Relaxed structures: Mg3Zn4Se7

In Mg3Zn4Se7, every Se atom was replaced by S or Te. Each began in the structure of Mg3Zn4Se7, and the atoms and the lattice relaxed within its symmetry.

Mg3Zn4S7 (R3m), relaxed in PBEsol:
{"group": "R3m", "cell": {"a": 3.866, "c": 66.771}, "sites": [["Mg", "3a", 0, 0, 0.0002], ["Mg", "3a", 0, 0, 0.2833], ["Mg", "3a", 0, 0, 0.717], ["S", "3a", 0, 0, 0.0368], ["S", "3a", 0, 0, 0.1786], ["S", "3a", 0, 0, 0.3199], ["S", "3a", 0, 0, 0.4662], ["S", "3a", 0, 0, 0.6033], ["S", "3a", 0, 0, 0.7536], ["S", "3a", 0, 0, 0.891], ["Zn", "3a", 0, 0, 0.1438], ["Zn", "3a", 0, 0, 0.4315], ["Zn", "3a", 0, 0, 0.5686], ["Zn", "3a", 0, 0, 0.8562]]}

Mg3Zn4S7 (R3m), relaxed in HSE06:
{"group": "R3m", "cell": {"a": 3.902, "c": 67.179}, "sites": [["Mg", "3a", 0, 0, 0.2837], ["Mg", "3a", 0, 0, 0.7162], ["Mg", "3a", 0, 0, 0.9999], ["S", "3a", 0, 0, 0.1086], ["S", "3a", 0, 0, 0.2472], ["S", "3a", 0, 0, 0.3958], ["S", "3a", 0, 0, 0.5342], ["S", "3a", 0, 0, 0.6797], ["S", "3a", 0, 0, 0.8214], ["S", "3a", 0, 0, 0.9635], ["Zn", "3a", 0, 0, 0.1436], ["Zn", "3a", 0, 0, 0.4307], ["Zn", "3a", 0, 0, 0.5691], ["Zn", "3a", 0, 0, 0.8564]]}

Mg3Zn4Te7 (R3m), relaxed in PBEsol:
{"group": "R3m", "cell": {"a": 4.383, "c": 76.037}, "sites": [["Mg", "3a", 0, 0, 0.0003], ["Mg", "3a", 0, 0, 0.2832], ["Mg", "3a", 0, 0, 0.7175], ["Te", "3a", 0, 0, 0.0369], ["Te", "3a", 0, 0, 0.1785], ["Te", "3a", 0, 0, 0.3197], ["Te", "3a", 0, 0, 0.4664], ["Te", "3a", 0, 0, 0.6027], ["Te", "3a", 0, 0, 0.7542], ["Te", "3a", 0, 0, 0.8906], ["Zn", "3a", 0, 0, 0.1439], ["Zn", "3a", 0, 0, 0.4318], ["Zn", "3a", 0, 0, 0.5681], ["Zn", "3a", 0, 0, 0.856]]}

Mg3Zn4Te7 (R3m), relaxed in HSE06:
{"group": "R3m", "cell": {"a": 4.43, "c": 76.533}, "sites": [["Mg", "3a", 0, 0, 0.2832], ["Mg", "3a", 0, 0, 0.7164], ["Mg", "3a", 0, 0, 0.9998], ["Te", "3a", 0, 0, 0.1089], ["Te", "3a", 0, 0, 0.2466], ["Te", "3a", 0, 0, 0.3964], ["Te", "3a", 0, 0, 0.534], ["Te", "3a", 0, 0, 0.6799], ["Te", "3a", 0, 0, 0.8215], ["Te", "3a", 0, 0, 0.9633], ["Zn", "3a", 0, 0, 0.1437], ["Zn", "3a", 0, 0, 0.4312], ["Zn", "3a", 0, 0, 0.5687], ["Zn", "3a", 0, 0, 0.8563]]}

Mg3Zn4S7 (R3m), held on the lattice of Mg3Zn4Se7, relaxed in r2SCAN:
{"group": "R3m", "cell": {"a": 4.083, "c": 70.385}, "sites": [["Mg", "3a", 0, 0, 0.2831], ["Mg", "3a", 0, 0, 0.7165], ["Mg", "3a", 0, 0, 0.9998], ["S", "3a", 0, 0, 0.0367], ["S", "3a", 0, 0, 0.1786], ["S", "3a", 0, 0, 0.32], ["S", "3a", 0, 0, 0.4661], ["S", "3a", 0, 0, 0.6037], ["S", "3a", 0, 0, 0.7534], ["S", "3a", 0, 0, 0.8911], ["Zn", "3a", 0, 0, 0.144], ["Zn", "3a", 0, 0, 0.4315], ["Zn", "3a", 0, 0, 0.569], ["Zn", "3a", 0, 0, 0.8565]]}

Mg3Zn4S7 (R3m), held on the lattice of Mg3Zn4Se7, relaxed in PBEsol:
{"group": "R3m", "cell": {"a": 4.062, "c": 70.221}, "sites": [["Mg", "3a", 0, 0, 0.0001], ["Mg", "3a", 0, 0, 0.2832], ["Mg", "3a", 0, 0, 0.7171], ["S", "3a", 0, 0, 0.1091], ["S", "3a", 0, 0, 0.2462], ["S", "3a", 0, 0, 0.3968], ["S", "3a", 0, 0, 0.5337], ["S", "3a", 0, 0, 0.6802], ["S", "3a", 0, 0, 0.8214], ["S", "3a", 0, 0, 0.9632], ["Zn", "3a", 0, 0, 0.1436], ["Zn", "3a", 0, 0, 0.4313], ["Zn", "3a", 0, 0, 0.5681], ["Zn", "3a", 0, 0, 0.8559]]}

Mg3Zn4S7 (R3m), held on the lattice of Mg3Zn4Se7, relaxed in HSE06:
{"group": "R3m", "cell": {"a": 4.1, "c": 70.642}, "sites": [["Mg", "3a", 0, 0, 0.0002], ["Mg", "3a", 0, 0, 0.2838], ["Mg", "3a", 0, 0, 0.7165], ["S", "3a", 0, 0, 0.1086], ["S", "3a", 0, 0, 0.2471], ["S", "3a", 0, 0, 0.3959], ["S", "3a", 0, 0, 0.5341], ["S", "3a", 0, 0, 0.6798], ["S", "3a", 0, 0, 0.8214], ["S", "3a", 0, 0, 0.9635], ["Zn", "3a", 0, 0, 0.1434], ["Zn", "3a", 0, 0, 0.4306], ["Zn", "3a", 0, 0, 0.5689], ["Zn", "3a", 0, 0, 0.8562]]}
